Computed properties of Hf2TaIn (P4/mmm)

This crystal was modelled from Hf2MoIn (P4/mmm) by replacing Mo by Ta.

How was it computed?
We optimised the atoms and lattice with plane-wave r2SCAN in our DFT code, keeping the symmetry. For comparison we relaxed it with PBEsol (our DFT code).

Computing times, on virtual CPUs of a shared AMD EPYC server
Method | k-points | One run
r2SCAN (our DFT code) | 12×12×6 | 34 s on 1 CPU
PBEsol (our DFT code) | 12×12×6 | 28 s on 1 CPU
rSCAN (VASP) | 12×12×6 | not given
SCAN+rVV10 (VASP) | 12×12×6 | not given
HSE06 (our DFT code) | 10×10×5 | 34 s on 6 CPUs
RPA@r2SCAN (VASP) | n/a | not given
One run is the wall time to compute the 4-atom cell from scratch, at fixed geometry with those k-points, plus any analysis of its bands, orbitals and charges, which differs between methods. The RPA's time for a cell covers about twenty starts of its program, on the primitive cell and several k-meshes, which count as one run.

The plasma energy is the unscreened one, from the bands' slopes on the Fermi surface, which was sampled on a fine grid of its own, and not on the k-mesh. It is not the plasmon's energy, which is shifted by transitions between bands. Among metals that have been measured, Drude fits to optical data mostly come within 10% of such values for simple and noble metals. They are up to about 40% lower for transition metals and their compounds, and lower still for strongly correlated ones. The mean over directions is a root mean square, and can be far from the value in any one direction: here the values in the basal plane and along c differ by a factor of up to 1.5. Spin-orbit coupling can matter with Hf and Ta: in tests on metals with 5d elements, it lowered the plasma energy by 5% typically and 17% at most. The resistivity is only the part that phonons cause in a perfect, ordered crystal, by the Boltzmann equation with harmonic phonons and no thermal expansion. In tests, half of 74 compounds measured 1.1 to 2 times r2SCAN's value, or 1.2 to 2.1 times PBEsol's, in part from their defects. A quarter measured more, carbides often several times as much, and a few about a third less than was computed. Spin-orbit coupling is left out, and can matter with Hf or Ta: in tests with Ta, W, Re, Ir and Pt, leaving it out put the resistivity 4 to 36% low. With a mean free path under about 3 nm a real metal's resistivity begins to saturate. That is left out, and may be why PBEsol puts titanium's and vanadium's about 25% high. Vanadium's is 60% high in r2SCAN, which makes its coupling too strong. The mean over directions is the inverse of the mean conductivity, and is near a polycrystal's value.

Where are the atoms?
data_Hf2TaIn
_symmetry_space_group_name_H-M 'P4/mmm'
_symmetry_Int_Tables_number 123
_cell_length_a 3.508
_cell_length_b 3.508
_cell_length_c 6.773
_cell_angle_alpha 90
_cell_angle_beta 90
_cell_angle_gamma 90
loop_
_atom_site_label
_atom_site_fract_x
_atom_site_fract_y
_atom_site_fract_z
Ta1 0.5 0.5 0
In1 0.5 0.5 0.5
Hf1 0 0 0.2322

What does the calculation predict?
Method | Formation energy (eV/atom) | Volume per atom (Å³) | Resistivity from phonons at 300 K (mean over directions), in μΩ cm | Drude plasma energy (mean over directions), in eV
r2SCAN | −0.141 | 20.84 | n/a | 4.36
PBEsol | −0.121 | 20.27 | 42.1 | 4.46

It has no band gap in r2SCAN, and the states at the Fermi level are mainly Hf d and Ta d. It has none in HSE06 either.

What is known of its stability?
At 0 K, PBEsol finds no imaginary vibration in a supercell of 128 atoms. The RPA's numerical error is about 5 meV per atom in a crystal with a clear gap and 15 in one without, or at times three times that, so it doesn't resolve smaller differences. In RPA@r2SCAN (VASP), at the r2SCAN geometry, this crystal's formation energy from the elements is −0.098 eV/atom.